Relaxed structures: InAu2SbBi2

In InAu2SbBi2, a fraction x of the In atoms was replaced by Sn. Every composition used one cell of 12 atoms with 2 of these sites, and the atoms and the lattice relaxed.

InAu2SbBi2 (Cm), relaxed in PBEsol:
{"group": "Cm", "cell": {"a": 8.248, "b": 4.736, "c": 8.542, "beta": 108.52}, "sites": [["Au", "2a", 0.0069, 0.5, 0.5216], ["Au", "2a", 0.492, 0.5, 0.9753], ["Bi", "2a", 0.1261, 0, 0.3763], ["Bi", "2a", 0.3775, 0, 0.1337], ["In", "2a", 0.3732, 0.5, 0.6222], ["Sb", "2a", 0.1243, 0.5, 0.871]]}

InAu2SbBi2 (Cm), relaxed in r2SCAN (doubtful: it relaxed to a cell whose proportions differ from the given one's by over 8%):
{"group": "Cm", "cell": {"a": 8.025, "b": 4.586, "c": 9.208, "beta": 105.62}, "sites": [["Au", "2a", 0.0088, 0.5, 0.533], ["Au", "2a", 0.4898, 0.5, 0.9634], ["Bi", "2a", 0.1276, 0, 0.3765], ["Bi", "2a", 0.3757, 0, 0.1336], ["In", "2a", 0.3718, 0.5, 0.6284], ["Sb", "2a", 0.1263, 0.5, 0.865]]}

InAu2SbBi2 (Cm), relaxed in HSE06:
{"group": "Cm", "cell": {"a": 8.295, "b": 4.76, "c": 8.635, "beta": 108.44}, "sites": [["Au", "2a", 0.0074, 0.5, 0.5228], ["Au", "2a", 0.4913, 0.5, 0.9736], ["Bi", "2a", 0.1257, 0, 0.3753], ["Bi", "2a", 0.378, 0, 0.1351], ["In", "2a", 0.3732, 0.5, 0.6219], ["Sb", "2a", 0.1244, 0.5, 0.8714]]}

InAu2SbBi2 (Cm), relaxed in HSEsol:
{"group": "Cm", "cell": {"a": 8.212, "b": 4.715, "c": 8.54, "beta": 108.55}, "sites": [["Au", "2a", 0.007, 0.5, 0.5217], ["Au", "2a", 0.492, 0.5, 0.9749], ["Bi", "2a", 0.126, 0, 0.3768], ["Bi", "2a", 0.3776, 0, 0.1338], ["In", "2a", 0.3736, 0.5, 0.6225], ["Sb", "2a", 0.1239, 0.5, 0.8703]]}

InSnAu4Sb2Bi4 (Pm), relaxed in HSE06:
{"group": "Pm", "cell": {"a": 8.132, "b": 4.671, "c": 8.993, "beta": 106.99}, "sites": [["Au", "1a", 0.5052, 0, 0.5191], ["Au", "1a", 0.9911, 0, 0.9703], ["Au", "1b", 0.008, 0.5, 0.5253], ["Au", "1b", 0.4914, 0.5, 0.9728], ["Bi", "1a", 0.1237, 0, 0.3754], ["Bi", "1a", 0.3761, 0, 0.1308], ["Bi", "1b", 0.6298, 0.5, 0.3785], ["Bi", "1b", 0.8762, 0.5, 0.1304], ["In", "1a", 0.8726, 0, 0.627], ["Sb", "1a", 0.6271, 0, 0.8736], ["Sb", "1b", 0.1243, 0.5, 0.871], ["Sn", "1b", 0.3745, 0.5, 0.6257]]}

InSnAu4Sb2Bi4 (Pm), relaxed in HSEsol:
{"group": "Pm", "cell": {"a": 8.039, "b": 4.62, "c": 8.913, "beta": 106.97}, "sites": [["Au", "1a", 0.5059, 0, 0.5202], ["Au", "1a", 0.9913, 0, 0.9705], ["Au", "1b", 0.0079, 0.5, 0.5257], ["Au", "1b", 0.4916, 0.5, 0.9732], ["Bi", "1a", 0.1236, 0, 0.3759], ["Bi", "1a", 0.3759, 0, 0.1305], ["Bi", "1b", 0.63, 0.5, 0.379], ["Bi", "1b", 0.876, 0.5, 0.1299], ["In", "1a", 0.8732, 0, 0.6275], ["Sb", "1a", 0.6266, 0, 0.872], ["Sb", "1b", 0.1237, 0.5, 0.8695], ["Sn", "1b", 0.3744, 0.5, 0.6261]]}

SnAu2SbBi2 (Cm), relaxed in HSE06:
{"group": "Cm", "cell": {"a": 7.964, "b": 4.619, "c": 9.386, "beta": 106.96}, "sites": [["Au", "2a", 0.0086, 0, 0.0241], ["Au", "2a", 0.4929, 0, 0.4803], ["Bi", "2a", 0.1235, 0.5, 0.8732], ["Bi", "2a", 0.3751, 0.5, 0.6229], ["Sb", "2a", 0.3775, 0, 0.1269], ["Sn", "2a", 0.1225, 0, 0.3725]]}
